Relaxed structures from a DFT study of interstitial B in As2Se3 (C2/m)

They can include metastable forms and reference structures, such as a clean host or a free molecule. Learned potentials proposed many of the starting structures, and made any amorphous part.

A periodic cell (As20BSe30, charge -3), relaxed in r2SCAN+rVV10:
51
Lattice="-0.8078 0 9.4708 6.8407 -9.333 0.0162 6.8407 9.333 0.0162" pbc="T T T"
Se 11.918 0.008 0.102
Se 5.032 -5.549 0.165
Se 5.017 5.547 0.157
Se 4.996 -1.834 0.326
Se 4.99 1.842 0.341
As 9.327 -3.617 1.468
As 2.542 -1.86 1.53
As 2.559 1.858 1.539
As 9.349 3.619 1.467
As 9.755 -0.004 1.654
Se 7.124 -3.612 2.694
Se 7.15 3.62 2.714
Se 7.214 0.005 2.812
Se 7.221 -7.645 2.93
Se 7.224 7.636 2.92
Se 10.619 -1.854 3.009
Se 10.621 1.855 3.009
Se 3.491 -3.694 3.206
Se 3.472 3.702 3.207
Se 3.254 0.002 3.256
B 1.247 -0.007 3.721
As 7.867 -1.904 4.255
As 7.886 1.903 4.267
As 8.311 -5.898 4.55
As 8.339 5.862 4.557
As 5.512 -1.847 5.175
As 11.281 -0.009 5.184
As 5.529 1.862 5.176
As 4.7 -5.48 5.305
As 4.688 5.483 5.308
As 0.937 -0.01 5.799
Se 2.497 -1.83 6.132
Se 2.496 1.822 6.114
Se 9.28 -3.833 6.215
Se 9.287 3.839 6.197
Se 9.191 -0.001 6.261
Se 5.641 -7.393 6.468
Se 5.642 7.394 6.472
Se 5.876 -3.729 6.677
Se 5.882 3.744 6.675
Se 5.923 0.006 6.75
As 10.072 -1.907 8.227
As 10.074 1.897 8.238
As 3.175 -3.732 8.327
As 3.165 3.731 8.316
As 3.244 0.003 8.484
Se 7.821 -1.916 9.209
Se 7.818 1.915 9.216
Se 7.747 -5.616 9.26
Se 0.922 0.001 9.302
Se 7.745 5.627 9.258
